Relaxed structures: RuCoSi2

Films of RuCoSi2 were cut with (001) or (100) faces. Each has the bulk's composition, and bare surfaces. The in-plane lattice was held at the bulk's, and all atoms relaxed.

The (001) surface of RuCoSi2 (P21), 9.2 Å film, spin-polarized, relaxed in PBEsol (VASP):
16
Lattice="4.5605 0 0 0 4.5603 0 0 0 20.8298" pbc="T T F"
Ru 1.78 3.858 6.63
Si 4.057 3.043 6.746
Si 1.873 1.556 7.362
Co 4.111 0.752 7.55
Co 0.469 2.872 8.832
Si 2.704 3.839 8.803
Si 0.395 0.69 9.648
Ru 2.782 1.631 9.765
Ru 1.731 3.911 11.065
Si 4.118 2.97 11.181
Co 4.044 0.591 11.997
Si 1.809 1.559 12.027
Co 0.403 3.033 13.279
Si 2.64 3.837 13.468
Si 0.456 0.763 14.083
Ru 2.734 1.578 14.199

The (100) surface of RuCoSi2 (P21), 9.1 Å film, spin-polarized, relaxed in PBEsol (VASP):
16
Lattice="4.5669 0 0 0 4.5603 0 0 0 21.2896" pbc="T T F"
Ru 3.02 1.687 6.733
Si 3.797 3.914 6.676
Si 1.414 2.97 7.809
Co 0.64 0.619 7.961
Si 3.04 0.747 8.813
Co 3.974 2.908 8.93
Ru 1.653 3.873 10.08
Si 0.735 1.523 10.202
Si 3.879 3.803 11.087
Ru 2.961 1.593 11.21
Co 0.64 0.628 12.36
Si 1.574 3.027 12.477
Co 3.974 2.899 13.328
Si 3.2 0.69 13.48
Si 0.817 1.634 14.613
Ru 1.594 3.967 14.556
